Crystal record: LiSc3Pd4 (Im-3m)

This crystal was built from ScPd (Pm-3m) by replacing 25% of the Sc by Li in an ordered pattern.

We optimised the atoms and lattice with plane-wave PBEsol in VASP, keeping the symmetry. For comparison we relaxed it with the machine-learned potential PET-OMAD-S.

Computing times, on virtual CPUs of a shared Intel Xeon server
Method | k-points | One run
PBEsol (VASP) | 8×8×8 | 2 min on 1 CPU
PET-OMAD-S | n/a | under 1 s on 1 CPU
One run is the wall time to compute the 8-atom cell from scratch, at fixed geometry with those k-points, plus any analysis of its bands, orbitals and charges, which differs between methods.

The thermal expansion is from quasi-harmonic theory to first order, for the perfect crystal. Against 85 measured crystals, PBEsol's mean coefficient was typically 8% off in insulators and 12% in metals, mostly too low, and one time in ten a quarter off or more. The phonons were computed in supercells, with k-meshes of their own and a smearing of 0.3 eV. The learned potential's expansion is only a rough guide: typically 10% off PBEsol's, and at times a third or more. A metal's electrons add a small part, which the learned potential leaves out. The heat capacity is that of harmonic phonons and any free electrons at the static lattice, with the work of expansion. Against 97 measured crystals, PBEsol's heat capacity was typically 1.5% off, and one time in ten 5% or more.

Formation energy (eV/atom): PBEsol gives −0.768, PET-OMAD-S gives −0.791
Volume per atom (Å³): PBEsol gives 16.50, PET-OMAD-S gives 16.47
Mean linear thermal expansion coefficient at 300 K (10⁻⁶/K): PBEsol gives 14.5, PET-OMAD-S gives 15.5
Heat capacity at constant pressure at 300 K (J/(K·mol of atoms)): PBEsol gives 24.5, PET-OMAD-S gives 24.1

It has no band gap in PBEsol, and the states at the Fermi level are mainly Sc d and Pd d.

At 0 K, PBEsol finds no imaginary vibration at the zone centre. Its PBEsol energy of mixing from ScPd and LiPd in the Pm-3m structure is −12 meV/atom.

data_LiSc3Pd4
_symmetry_space_group_name_H-M 'Im-3m'
_symmetry_Int_Tables_number 229
_cell_length_a 6.415
_cell_length_b 6.415
_cell_length_c 6.415
_cell_angle_alpha 90
_cell_angle_beta 90
_cell_angle_gamma 90
loop_
_atom_site_label
_atom_site_fract_x
_atom_site_fract_y
_atom_site_fract_z
Li1 0 0 0
Sc1 0 0 0.5
Pd1 0.25 0.25 0.25